Crystal record: MgYZn2Al (I-4m2)

MgYZn2Al was modelled from MgLaZn2In (I-4m2) by replacing La by Y, then replacing In by Al.

Method
The geometry is from r2SCAN (our DFT code, 500 eV cutoff) under symmetry constraints. Values from the hybrid HSE06 (our DFT code), PBEsol (our DFT code) and the machine-learned potential PET-OMat-S follow a separate relaxation.

Computing times, on virtual CPUs of a shared AMD EPYC server
Method | k-points | One run
r2SCAN (our DFT code) | 10×10×10 | 48 s on 1 CPU
PBEsol (our DFT code) | 10×10×10 | 45 s on 1 CPU
r2SCAN+SOC (our DFT code) | 10×10×10 | 89 s on 1 CPU
OFR2 (VASP) | 10×10×10 | not given
HSE06 (our DFT code) | 8×8×8 | 49 s on 4 CPUs
PET-OMat-S | n/a | 1 s on 1 CPU
One run is the wall time to compute the 5-atom cell from scratch, at fixed geometry with those k-points, plus any analysis of its bands, orbitals and charges, which differs between methods.

HSE06 tends to make a metal's bands too wide and its moments too large, so a GGA is often nearer to measurement. The density of states is a broadened average over interpolated bands, and can be 20% or more from the value at the Fermi level itself.

Structure
The crystal is tetragonal (I-4m2). Its primitive cell in extended XYZ format, in Å:
5
Lattice="2.0977 2.0977 5.527 2.0977 -2.0977 5.527 4.1953 0 0" pbc="T T T"
Mg 2.098 0 2.764
Zn 4.195 0 4.339
Zn 4.195 0 6.715
Al 6.293 0 8.291
Y 0 0 0

Properties
Formation energy (eV/atom): r2SCAN gives −0.359, HSE06 gives −0.324, PBEsol gives −0.313, PET-OMat-S gives −0.305
Volume per atom (Å³): r2SCAN gives 19.46, HSE06 gives 19.89, PBEsol gives 19.10, PET-OMat-S gives 19.85
Bulk modulus (GPa): HSE06 gives 68, PBEsol gives 73, PET-OMat-S gives 64
Density of states at E_F (states/eV per atom): r2SCAN gives 0.40, HSE06 gives 0.38, PBEsol gives 0.46
Shear modulus (GPa): PBEsol gives 39, PET-OMat-S gives 19
Debye temperature from elasticity (K): PBEsol gives 358, PET-OMat-S gives 251

It has no band gap in r2SCAN, and the states at the Fermi level are mainly Y d and Al p. It has none in HSE06 either.

Stability
At 0 K, r2SCAN finds no imaginary vibration at the zone centre.